Orthorhombic Ta4W3Al from first principles

The starting structure is a calculated one from the Alexandria database (agm006060997).

Method
The DFT code relaxed the cell in r2SCAN, with the DFT code's soft PAW datasets, plane waves to 500 eV, Gaussian smearing of 0.1 eV. A copy was also relaxed with the hybrid HSE06.

Computing times, on virtual CPUs of a shared AMD EPYC server
Method | k-points | One run
r2SCAN | 11×8×4 | 65 s on 1 CPU
r2SCAN+SOC | 11×8×4 | 65 s on 2 CPUs
HSE06 | 9×7×3 | 36 s on 4 CPUs
One run is the wall time to compute the 8-atom cell from scratch, at fixed geometry with those k-points, plus any analysis of its bands, orbitals and charges, which differs between methods.

The resistivity is only the part that phonons cause in a perfect, ordered crystal, by the Boltzmann equation with harmonic phonons and no thermal expansion. In tests, half of 74 compounds measured 1.1 to 2 times r2SCAN's value, or 1.2 to 2.1 times PBEsol's, in part from their defects. A quarter measured more, carbides often several times as much, and a few about a third less than was computed. Spin-orbit coupling is left out, and can matter with Ta or W: in tests with Ta, W, Re, Ir and Pt, leaving it out put the resistivity 4 to 36% low. The mean over directions is the inverse of the mean conductivity, and is near a polycrystal's value. HSE06 tends to make a metal's bands too wide and its moments too large, so a GGA is often nearer to measurement.

Structure
data_Ta4W3Al
_symmetry_space_group_name_H-M 'Pmmm'
_symmetry_Int_Tables_number 47
_cell_length_a 3.283
_cell_length_b 4.503
_cell_length_c 9.095
_cell_angle_alpha 90
_cell_angle_beta 90
_cell_angle_gamma 90
loop_
_atom_site_label
_atom_site_fract_x
_atom_site_fract_y
_atom_site_fract_z
Al1 0.5 0.5 0.5
Ta1 0 0 0
Ta2 0 0 0.5
Ta3 0 0.5 0.2468
W1 0.5 0.5 0
W2 0.5 0 0.258

Stability
At 0 K, r2SCAN finds no imaginary vibration in a supercell of 192 atoms.

Properties
Property | r2SCAN | HSE06
Formation energy (eV/atom) | −0.139 | −0.161
Volume per atom (Å³) | 16.81 | 16.79
Resistivity from phonons at 300 K (mean over directions), in μΩ cm | 21.5 | n/a

It has no band gap in r2SCAN, and the states at the Fermi level are mainly Ta d and W d. It has none in HSE06 either.